Computed properties of BeSnS2 (P-4m2)

BeSnS2 was built from BeZnS2 (P-4m2; itself made from ZnS by substitution) by replacing Zn by Sn.

We optimised the atoms and lattice with plane-wave PBEsol in VASP, keeping the symmetry. For comparison we relaxed it with the machine-learned potential PET-OMat-S, r2SCAN (GPAW) and LDA (Quantum ESPRESSO).

Computing times, on virtual CPUs of a shared Intel Xeon server
Method | k-points | One run
PBEsol (VASP) | 11×11×8 | not given
LDA (Quantum ESPRESSO) | 11×11×8 | 1.9 min on 2 CPUs
r2SCAN (GPAW) | 11×11×8 | not given
HSE03 (VASP) | 6×6×4 | not given
PET-OMat-S | n/a | under 1 s on 1 CPU
One run is the wall time to compute the 4-atom cell from scratch, at fixed geometry with those k-points, plus any analysis of its bands, orbitals and charges, which differs between methods.

The cell's proportions changed by 23% as it relaxed. A machine-learned potential finds that this structure, once disturbed, distorts and gains at least 123 meV per atom. The formation energy's elemental references include the S8 molecule. The Fermi velocity is from interpolated bands, which at times puts it 10 to 20% too low. The density of states is a broadened average over interpolated bands, and can be 20% or more from the value at the Fermi level itself.

The crystal is tetragonal (P-4m2). Its primitive cell in extended XYZ format, in Å:
4
Lattice="3.6195 0 0 0 3.6195 0 0 0 6.3843" pbc="T T T"
Be 1.81 1.81 3.192
S 0 1.81 4.307
S 1.81 0 2.078
Sn 0 0 0

Property | PBEsol | PET-OMat-S | r2SCAN | LDA
Formation energy (eV/atom) | −0.448 | −0.444 | −0.495 | −0.527
Volume per atom (Å³) | 20.91 | 21.79 | 21.59 | 20.25
Density of states at E_F (states/eV per atom) | 0.26 | n/a | 0.16 | 0.29
Highest phonon at Γ (cm⁻¹) | 512 | 499 | n/a | n/a
Mean Fermi velocity (10⁵ m/s) | 3.7 | n/a | 3.3 | 3.9

It has no band gap in PBEsol.

At 0 K, PBEsol finds it unstable against strain.